Relaxed structures: Ni4AuCuSn2

A uniaxial stress strained Ni4AuCuSn2 along [100]. Positive strain is tensile. Indices refer to the conventional cell of the ordered crystal (Amm2). The atoms and the rest of the lattice relaxed, so that the only stress is the imposed one.

Ni4AuCuSn2 (Amm2), -1% uniaxial strain along [100], relaxed in PBEsol (VASP):
{"group": "Amm2", "cell": {"a": 4.262, "b": 5.694, "c": 8.956}, "sites": [["Au", "2b", 0.5, 0, 0.1386], ["Cu", "2a", 0, 0, 0.8626], ["Ni", "4d", 0, 0.2367, 0.5926], ["Ni", "4e", 0.5, 0.2461, 0.4033], ["Sn", "2a", 0, 0, 0.3452], ["Sn", "2b", 0.5, 0, 0.6618]]}

Ni4AuCuSn2 (Amm2), -0.5% uniaxial strain along [100], relaxed in PBEsol (VASP):
{"group": "Amm2", "cell": {"a": 4.284, "b": 5.659, "c": 8.973}, "sites": [["Au", "2b", 0.5, 0, 0.1397], ["Cu", "2a", 0, 0, 0.8615], ["Ni", "4d", 0, 0.2378, 0.5923], ["Ni", "4e", 0.5, 0.2469, 0.4036], ["Sn", "2a", 0, 0, 0.3455], ["Sn", "2b", 0.5, 0, 0.6615]]}

Ni4AuCuSn2 (Amm2), +0.5% uniaxial strain along [100], relaxed in PBEsol (VASP):
{"group": "Amm2", "cell": {"a": 4.327, "b": 5.599, "c": 8.996}, "sites": [["Au", "2b", 0.5, 0, 0.1416], ["Cu", "2a", 0, 0, 0.8596], ["Ni", "4d", 0, 0.2398, 0.5921], ["Ni", "4e", 0.5, 0.2482, 0.404], ["Sn", "2a", 0, 0, 0.3459], ["Sn", "2b", 0.5, 0, 0.6607]]}

Ni4AuCuSn2 (Amm2), +1% uniaxial strain along [100], relaxed in PBEsol (VASP):
{"group": "Amm2", "cell": {"a": 4.348, "b": 5.576, "c": 9.001}, "sites": [["Au", "2b", 0.5, 0, 0.1421], ["Cu", "2a", 0, 0, 0.8589], ["Ni", "4d", 0, 0.2405, 0.5922], ["Ni", "4e", 0.5, 0.2485, 0.4041], ["Sn", "2a", 0, 0, 0.3461], ["Sn", "2b", 0.5, 0, 0.6604]]}

Ni4AuCuSn2 (Amm2), +1% uniaxial strain along [100], other dimensions held, relaxed in PBEsol (VASP):
{"group": "Amm2", "cell": {"a": 4.348, "b": 5.628, "c": 8.985}, "sites": [["Au", "2b", 0.5, 0, 0.1404], ["Cu", "2a", 0, 0, 0.8605], ["Ni", "4d", 0, 0.2392, 0.593], ["Ni", "4e", 0.5, 0.2472, 0.4033], ["Sn", "2a", 0, 0, 0.3461], ["Sn", "2b", 0.5, 0, 0.6604]]}
